Magnetic moments of CdMnTi2O6 (Pmc21)

The starting structure is that of CdTiO3 (Pmc21), with the Cd on one of its sites replaced by Mn.

Method
VASP relaxed the atoms and the lattice in PBE+U, with PBE PAW potentials (O, Ti_pv, Mn_pv, Cd), a 520 eV cutoff, Gaussian smearing of 0.05 eV, U = 3.9 eV on Mn d and 3×4×4 k-points along the computed cell's own vectors. r2SCAN was run once at that geometry, with no U, from the same starting spins. The spins are collinear and spin–orbit coupling is left out, so no moment has an orbital part. An atom's moment is the part within a sphere round it, so the atoms' moments needn't add up to the cell's. In a test, such moments on V to Ni lay typically 0.2 to 0.4 μB from measured ordered moments. In a test, a search of spin orders like the one below ended with antiparallel spins for three in four known antiferromagnets, and with parallel ones for seven in eight ferromagnets.

Computing times, on virtual CPUs of a shared server
Method | k-points | Work | Runs | Total CPU time
PBE+U (VASP) | 3×4×4 | 1 cell of 20 atoms, relaxed | 5 | 67 min
r2SCAN (VASP) | 3×4×4 | 1 cell of 20 atoms, fixed geometry | 1 | 28 min
A total includes any relaxation, mostly from another method's geometry, and further runs for band edges, spin states, other properties or references, whose cells and meshes can differ.

The PBE+U formation energy is against the pure elements, each relaxed by the same method but with no U on Mn. It includes the fitted corrections of Wang et al. (2021) that the Materials Project uses: −0.687 eV for each O and −1.668 eV for each Mn. In a test on known compounds, such values lay typically 0.05 eV per atom from measured enthalpies, and over 0.18 in one case of ten. It doesn't show whether the crystal is stable against other compounds.

Structure
The crystal is orthorhombic (Pmc21). Its 20-atom cell in extended XYZ format, in Å:
20
Lattice="7.639 0 0 0 5.307 0 0 0 5.4663" pbc="T T T"
O 6.048 0.309 4.576
O 1.591 4.998 1.843
O 6.048 4.998 1.843
O 1.591 0.309 4.576
O 5.253 2.351 2.419
O 2.386 2.956 5.152
O 5.253 2.956 5.152
O 2.386 2.351 2.419
O 3.819 0.742 0.562
O 3.819 4.565 3.295
O 0 1.783 0.97
O 0 3.524 3.704
Ti 1.957 4.016 3.647
Ti 5.682 1.291 0.914
Ti 1.957 1.291 0.914
Ti 5.682 4.016 3.647
Mn 3.819 1.396 3.855
Mn 3.819 3.911 1.122
Cd 0 3.991 0.607
Cd 0 1.316 3.34

Spin moments in μB, in the same order of atoms:
PBE+U: 0.01 −0.01 −0.01 0.01 −0.01 0.01 0.01 −0.01 0.00 0.00 0.00 0.00 −0.01 0.01 0.01 −0.01 4.62 −4.62 0.00 0.00
r2SCAN: 0.02 −0.02 −0.02 0.02 −0.01 0.01 0.01 −0.01 −0.01 0.01 0.00 0.00 −0.01 0.01 0.01 −0.01 4.54 −4.54 0.00 0.00

Results
Property | Method and value
Net spin moment of the 20-atom cell | PBE+U gives 0.00 μB, r2SCAN gives 0.00 μB
Formation energy | PBE+U gives −2.766 eV/atom
Volume | PBE+U gives 11.08 Å³ per atom

In PBE+U the state given has antiparallel spins that cancel, and a gap at the computed k-points. Its spins started with sizes of 5 μB on Mn. The crystal was first relaxed from a start with parallel spins, and one other pattern of signs was then tried at that geometry. That lay 5 meV per atom of Mn below the first state, so it was relaxed in its turn and is the one given. The first had parallel spins, with a net moment of 10.00 μB for this cell. So small a difference leaves the true order open. The relaxation kept the symmetry of the atoms and their starting spins. Any distortions of under 0.02 Å were then averaged out.